Relaxed structures: Se

The amount of Mg in Se was varied, by putting it in place of one Se atom in cells of 54, 27 and 18 atoms. In each cell the atoms and the lattice relaxed.

Mg substituting for Se in Se (P3121), 1.85% Mg, relaxed in r2SCAN+rVV10:
54
Lattice="6.3213 11.2587 0.1147 6.3213 -11.2587 -0.1147 0 -7.6085 -10.1501" pbc="T T T"
Se 3.645 -8.391 -10.116
Se 8.006 -8.418 -10.128
Se 5.812 -4.682 -10.104
Se 10.057 -4.694 -10.107
Se 1.585 -4.804 -10.02
Se 5.993 2.721 -10.015
Se 3.061 -11.344 -8.559
Se 5.141 -15.056 -8.52
Se 7.295 -11.357 -8.505
Mg 1.432 -7.591 -8.471
Se 5.21 -7.591 -8.471
Se 9.544 -7.591 -8.471
Se 3.061 -3.839 -8.384
Se 7.295 -3.825 -8.438
Se 5.141 -0.127 -8.422
Se 5.812 -10.501 -6.839
Se 3.645 -6.792 -6.826
Se 8.006 -6.764 -6.815
Se 7.906 0.88 -6.808
Se 1.586 -2.981 -6.72
Se 5.849 -2.94 -6.745
Se 9.973 -2.935 -6.744
Se 3.736 0.77 -6.72
Se 5.993 4.613 -6.698
Se 5.804 -12.192 -5.155
Se 7.941 -8.476 -5.161
Se 3.668 -8.495 -5.103
Se 1.565 -4.703 -5.058
Se 5.84 -4.643 -5.085
Se 9.939 -4.634 -5.081
Se 5.946 2.917 -5.061
Se 3.737 -0.926 -5.026
Se 7.937 -0.753 -5.027
Se 7.307 -11.32 -3.514
Se 5.136 -7.587 -3.46
Se 9.403 -7.613 -3.454
Se 3.041 -3.787 -3.396
Se 7.31 -3.787 -3.396
Se 11.397 -3.787 -3.396
Se 5.136 0.013 -3.333
Se 9.403 0.039 -3.338
Se 7.307 3.746 -3.278
Se 7.937 -6.822 -1.765
Se 3.737 -6.648 -1.766
Se 5.946 -10.491 -1.732
Se 1.565 -2.871 -1.734
Se 5.84 -2.931 -1.707
Se 9.939 -2.94 -1.711
Se 3.668 0.921 -1.689
Se 7.941 0.902 -1.632
Se 5.804 4.617 -1.637
Se 5.849 -4.635 -0.047
Se 9.973 -4.639 -0.048
Se 7.907 6.666 0.043

Mg substituting for Se in Se (P3121), 1.85% Mg, relaxed in rVV10:
54
Lattice="6.2774 11.0427 0.076 6.2774 -11.0427 -0.076 0 -7.4249 -10.4122" pbc="T T T"
Se 7.826 -15.69 -10.422
Se 9.908 -12.009 -10.442
Se 7.91 -8.279 -10.387
Se 3.623 -8.243 -10.37
Se 5.763 -4.605 -10.385
Se 9.962 -4.615 -10.387
Se 5.894 2.708 -10.31
Se 5.171 -14.761 -8.719
Se 3.079 -11.105 -8.737
Se 7.298 -11.103 -8.705
Mg 1.414 -7.414 -8.685
Se 5.255 -7.414 -8.685
Se 9.515 -7.414 -8.685
Se 7.298 -3.726 -8.666
Se 5.171 -0.068 -8.651
Se 3.079 -3.724 -8.634
Se 5.763 -10.224 -6.986
Se 3.623 -6.586 -7.001
Se 7.91 -6.55 -6.984
Se 1.552 -2.841 -6.909
Se 5.784 -2.824 -6.927
Se 9.908 -2.82 -6.929
Se 3.684 0.829 -6.908
Se 7.826 0.861 -6.949
Se 5.894 4.549 -6.909
Se 5.753 -11.979 -5.254
Se 7.858 -8.312 -5.272
Se 3.645 -8.341 -5.221
Se 1.525 -4.626 -5.207
Se 5.768 -4.577 -5.218
Se 9.856 -4.564 -5.211
Se 3.681 -0.934 -5.174
Se 5.845 2.808 -5.212
Se 7.857 -0.865 -5.139
Se 7.293 -11.08 -3.552
Se 5.162 -7.404 -3.526
Se 9.377 -7.409 -3.533
Se 3.058 -3.702 -3.479
Se 7.307 -3.702 -3.479
Se 11.376 -3.702 -3.479
Se 5.162 0 -3.432
Se 9.377 0.006 -3.426
Se 7.293 3.676 -3.406
Se 3.681 -6.47 -1.784
Se 7.857 -6.539 -1.82
Se 1.525 -2.778 -1.752
Se 5.845 -10.212 -1.747
Se 5.768 -2.826 -1.74
Se 9.856 -2.84 -1.747
Se 3.645 0.937 -1.738
Se 7.858 0.908 -1.686
Se 5.753 4.575 -1.704
Se 5.784 -4.58 -0.032
Se 7.829 6.479 0.026

Mg substituting for Se in Se (P3121), 3.7% Mg, relaxed in r2SCAN+rVV10:
27
Lattice="0 7.6924 5.1907 -6.2351 3.6827 -4.9463 -6.2351 -3.6827 4.9463" pbc="T T T"
Mg -4.869 3.719 -3.27
Se -6.605 4.679 -1.599
Se -6.638 2.961 0.02
Se -2.621 2.835 0.087
Se -10.891 2.86 0.165
Se -4.699 6.709 0.156
Se -6.605 10.451 0.249
Se -7.334 0.036 1.676
Se -3.119 0.036 1.676
Se -9.43 3.818 1.796
Se -5.251 3.78 1.782
Se -1.231 3.826 1.752
Se -7.466 7.621 1.844
Se -3.195 7.629 1.8
Se -8.898 0.849 3.311
Se -4.633 0.836 3.367
Se -10.934 4.738 3.44
Se -6.717 4.716 3.431
Se -2.664 4.716 3.429
Se -4.656 8.587 3.431
Se -8.857 8.613 3.509
Se -6.717 3.049 5.111
Se -2.664 3.049 5.113
Se -8.898 6.916 5.231
Se -4.633 6.929 5.176
Se -5.251 3.985 6.761
Se -6.638 4.804 8.523

Mg substituting for Se in Se (P3121), 3.7% Mg, relaxed in rVV10:
27
Lattice="0 7.4998 5.2799 -6.2392 3.6395 -5.1039 -6.2392 -3.6395 5.1039" pbc="T T T"
Mg -4.855 3.664 -3.383
Se -6.637 4.613 -1.683
Se -6.685 2.849 -0.004
Se -10.936 2.821 0.114
Se -2.628 2.752 0.052
Se -4.748 6.511 0.091
Se -6.637 10.215 0.197
Se -7.262 0.025 1.721
Se -3.069 0.025 1.721
Se -5.215 3.696 1.791
Se -1.164 3.733 1.773
Se -9.42 3.755 1.808
Se -3.181 7.434 1.809
Se -7.403 7.455 1.845
Se -8.893 0.876 3.389
Se -4.654 0.908 3.422
Se -6.743 4.636 3.5
Se -2.674 4.627 3.492
Se -10.988 4.677 3.527
Se -4.697 8.367 3.503
Se -8.867 8.436 3.566
Se -6.743 2.913 5.222
Se -2.674 2.921 5.229
Se -4.654 6.641 5.299
Se -8.893 6.673 5.332
Se -5.215 3.853 6.931
Se -6.685 4.7 8.725

Mg substituting for Se in Se (P3121), 5.56% Mg, relaxed in r2SCAN+rVV10:
18
Lattice="0 7.5921 0.2329 -6.144 3.7961 0.1164 0 0.3037 10.0448" pbc="T T T"
Se -2.66 3.023 0.157
Se -0.415 6.635 0.252
Se -4.494 6.688 0.343
Mg -4.827 3.847 1.791
Se -1.095 3.847 1.791
Se -2.888 7.643 1.907
Se -0.415 1.058 3.329
Se -2.66 4.671 3.424
Se -4.494 8.598 3.471
Se -2.672 3.002 5.161
Se -0.458 6.923 5.176
Se -4.634 6.957 5.213
Se -5.223 3.998 6.813
Se -1.277 3.999 6.813
Se -3.175 7.795 6.929
Se -0.458 1.074 8.45
Se -2.672 4.995 8.465
Se -4.634 8.632 8.646

Mg substituting for Se in Se (P3121), 5.56% Mg, relaxed in rVV10:
18
Lattice="0 7.4136 0.1719 -6.1751 3.7068 0.086 0 0.2068 10.3412" pbc="T T T"
Se -2.641 2.896 0.131
Se -4.605 6.53 0.23
Se -0.41 6.483 0.196
Mg -4.807 3.741 1.809
Se -0.999 3.741 1.809
Se -2.98 7.448 1.895
Se -0.41 1 3.423
Se -2.641 4.587 3.488
Se -4.605 8.366 3.56
Se -2.677 2.865 5.272
Se -4.698 6.617 5.337
Se -0.481 6.659 5.274
Se -5.191 3.845 6.98
Se -1.209 3.845 6.98
Se -3.189 7.551 7.066
Se -0.481 1.03 8.687
Se -2.677 4.824 8.688
Se -4.698 8.486 8.796
